Relaxed structures: Pb3SSe2

Films of Pb3SSe2 with (001) faces were cut to different thicknesses. Each has the bulk's composition, and bare surfaces. Indices refer to the conventional cell of the ordered crystal (Immm). On the cubic axes of the simpler crystal in which S and Se aren't told apart, (001) is of the type {110}. The in-plane lattice was held at the bulk's, and all atoms relaxed.

The (001) surface of Pb3SSe2 (Immm), 6.5 Å film, relaxed in PBE (VASP):
6
Lattice="4.3428 0 0 0 6.1554 0 0 0 17.3935" pbc="T T F"
Se 2.171 0 6.581
Pb 2.171 3.078 6.747
Pb 0 0 8.697
S 0 3.078 8.697
Pb 2.171 3.078 10.646
Se 2.171 0 10.812

The (001) surface of Pb3SSe2 (Immm), 13.0 Å film, relaxed in PBE (VASP):
12
Lattice="4.3428 0 0 0 6.1554 0 0 0 23.9156" pbc="T T F"
Se 2.171 0 6.511
Pb 2.171 3.078 6.604
Pb 0 0 8.424
S 0 3.078 8.35
Pb 2.171 3.078 10.917
Se 2.171 0 11.039
Se 0 3.078 12.877
Pb 0 0 12.998
Pb 2.171 3.078 15.492
S 2.171 0 15.565
Pb 0 0 17.311
Se 0 3.078 17.405

The (001) surface of Pb3SSe2 (Immm), 19.6 Å film, relaxed in PBE (VASP):
18
Lattice="4.3428 0 0 0 6.1554 0 0 0 30.4377" pbc="T T F"
Se 2.171 0 6.537
Pb 2.171 3.078 6.714
Pb 0 0 8.5
S 0 3.078 8.506
Pb 2.171 3.078 10.882
Se 2.171 0 10.957
Se 0 3.078 12.989
Pb 0 0 13.082
S 2.171 0 15.219
Pb 2.171 3.078 15.219
Pb 0 0 17.356
Se 0 3.078 17.449
Se 2.171 0 19.481
Pb 2.171 3.078 19.555
Pb 0 0 21.938
S 0 3.078 21.932
Pb 2.171 3.078 23.723
Se 2.171 0 23.901
